Crystal record: K2NiTe2O6 (R-3m)

The starting structure is that of K2MnSe2O6 (R-3m), with Mn replaced by Ni, and Se replaced by Te.

Method
VASP relaxed the atoms and the lattice in PBE+U, with PBE PAW potentials (O, K_sv, Ni_pv, Te), a 520 eV cutoff, Gaussian smearing of 0.05 eV, U = 6.2 eV on Ni d and 4×3×3 k-points along the computed cell's own vectors. r2SCAN was run once at that geometry, with no U, from the same starting spins. The spins are collinear and spin–orbit coupling is left out, so no moment has an orbital part. An atom's moment is the part within a sphere round it, so the atoms' moments needn't add up to the cell's. In a test, such moments on V to Ni lay typically 0.2 to 0.4 μB from measured ordered moments. In a test, a search of spin orders like the one below ended with antiparallel spins for three in four known antiferromagnets, and with parallel ones for seven in eight ferromagnets.

Computing times, on virtual CPUs of a shared server
Method | k-points | Work | Runs | Total CPU time
PBE+U (VASP) | 4×3×3 | 1 cell of 22 atoms, relaxed | 7 | 2.2 h
r2SCAN (VASP) | 4×3×3 | 1 cell of 22 atoms, fixed geometry | 1 | 55 min
A total includes any relaxation, mostly from another method's geometry, and further runs for band edges, spin states, other properties or references, whose cells and meshes can differ.

The PBE+U formation energy is against the pure elements, each relaxed by the same method but with no U on Ni. It includes the fitted corrections of Wang et al. (2021) that the Materials Project uses: −0.687 eV for each O and −2.541 eV for each Ni. In a test on known compounds, such values lay typically 0.05 eV per atom from measured enthalpies, and over 0.18 in one case of ten. It doesn't show whether the crystal is stable against other compounds.

Results
Property | Method and value
Net spin moment of the 22-atom cell | PBE+U gives 0.00 μB, r2SCAN gives 0.00 μB
Formation energy | PBE+U gives −1.638 eV/atom
Volume | PBE+U gives 17.06 Å³ per atom

In PBE+U the state given has antiparallel spins that cancel, and a gap at the computed k-points. Its spins started with sizes of 3 μB on Ni. The cell was doubled to hold this order. The crystal was first relaxed from a start with parallel spins, and two other patterns of signs were then tried at that geometry. The lower lay 4 meV per atom of Ni below the first state, so it was relaxed in its turn and is the one given. The first had parallel spins, with a net moment of 4.00 μB for this cell. So small a difference leaves the true order open. The relaxation kept the symmetry of the atoms and their starting spins. Any distortions of under 0.02 Å were then averaged out.

Structure
The crystal is trigonal (R-3m). Its 22-atom cell in JSON:
{"lattice_angstrom": [[5.8373, 0.0, 0.0], [0.0, 3.3701, -6.3612], [0.0, 6.7403, 6.3612]], "species": ["O", "O", "O", "O", "O", "O", "O", "O", "O", "O", "O", "O", "K", "K", "K", "K", "Ni", "Ni", "Te", "Te", "Te", "Te"], "fractional": [[0.7517, 0.2258, 0.0113], [0.5, 0.4774, 0.263], [0.2483, 0.2258, 0.0113], [0.2483, 0.7742, 0.9887], [0.7517, 0.7742, 0.9887], [0.5, 0.5226, 0.737], [0.2517, 0.7258, 0.5113], [0.0, 0.9774, 0.763], [0.7483, 0.7258, 0.5113], [0.7483, 0.2742, 0.4887], [0.2517, 0.2742, 0.4887], [0.0, 0.0226, 0.237], [0.0, 0.633, 0.1835], [0.0, 0.367, 0.8165], [0.5, 0.133, 0.6835], [0.5, 0.867, 0.3165], [0.0, 0.0, 0.0], [0.5, 0.5, 0.5], [0.5, 0.2216, 0.1392], [0.5, 0.7784, 0.8608], [0.0, 0.7216, 0.6392], [0.0, 0.2784, 0.3608]]}

Spin moments in μB, in the same order of atoms:
PBE+U: 0.02 −0.02 0.02 0.02 0.02 −0.02 −0.02 0.02 −0.02 −0.02 −0.02 0.02 0.00 0.00 0.00 0.00 1.80 −1.80 0.00 0.00 0.00 0.00
r2SCAN: 0.04 −0.04 0.04 0.04 0.04 −0.04 −0.04 0.04 −0.04 −0.04 −0.04 0.04 0.00 0.00 0.00 0.00 1.69 −1.69 0.00 0.00 0.00 0.00